Orthorhombic Li2PbSiO4 from first principles

The starting structure is that of LiGaO2 (P4/mmm), with Ga replaced by equal parts of Pb and Si in one ordered arrangement.

How was it computed?
The geometry is from PBE+D3(BJ) (420 eV cutoff) under symmetry constraints.

Computing times, on virtual CPUs of a shared Intel Xeon (Granite Rapids) server
Method | k-points | One run
PBE+D3(BJ) | 13×9×5 | 37 s on 1 CPU
r2SCAN | 13×9×5 | 56 s on 1 CPU
One run is the wall time to compute the 8-atom cell from scratch, at fixed geometry with those k-points, plus any analysis of its bands, orbitals and charges, which differs between methods.

A machine-learned potential finds that this structure, once disturbed, distorts and gains at least 290 meV per atom. The density of states is a broadened average over interpolated bands, and can be 20% or more from the value at the Fermi level itself.

Where are the atoms?
data_Li2PbSiO4
_symmetry_space_group_name_H-M 'Pmmm'
_symmetry_Int_Tables_number 47
_cell_length_a 2.791
_cell_length_b 4.214
_cell_length_c 7.169
_cell_angle_alpha 90
_cell_angle_beta 90
_cell_angle_gamma 90
loop_
_atom_site_label
_atom_site_fract_x
_atom_site_fract_y
_atom_site_fract_z
Li1 0.5 0 0.1969
O1 0 0 0
O2 0.5 0.5 0.1609
O3 0 0 0.5
Si1 0 0.5 0
Pb1 0 0.5 0.5

What does the calculation predict?
Property | PBE+D3(BJ)
Formation energy (eV/atom) | −1.733
Volume per atom (Å³) | 10.54
Density of states at E_F (states/eV per atom) | 0.08

It has no band gap in PBE+D3(BJ).

What is known of its stability?
At 0 K, PBE+D3(BJ) finds it unstable against strain.